Relaxed structures: BaSrCrBiO6

In BaSrCrBiO6, every O atom was replaced by S or Se. Each began in the structure of BaSrCrBiO6, and the atoms and the lattice relaxed within its symmetry.

BaSrCrBiO6 (F-43m), spin-polarized, unstable to distortion according to a learned potential, relaxed in PBE (Quantum ESPRESSO):
{"group": "F-43m", "cell": {"a": 8.361}, "sites": [["Ba", "4c", 0.25, 0.25, 0.25], ["Bi", "4a", 0, 0, 0], ["Cr", "4b", 0, 0, 0.5], ["O", "24f", 0, 0, 0.2743], ["Sr", "4d", 0.25, 0.25, 0.75]]}
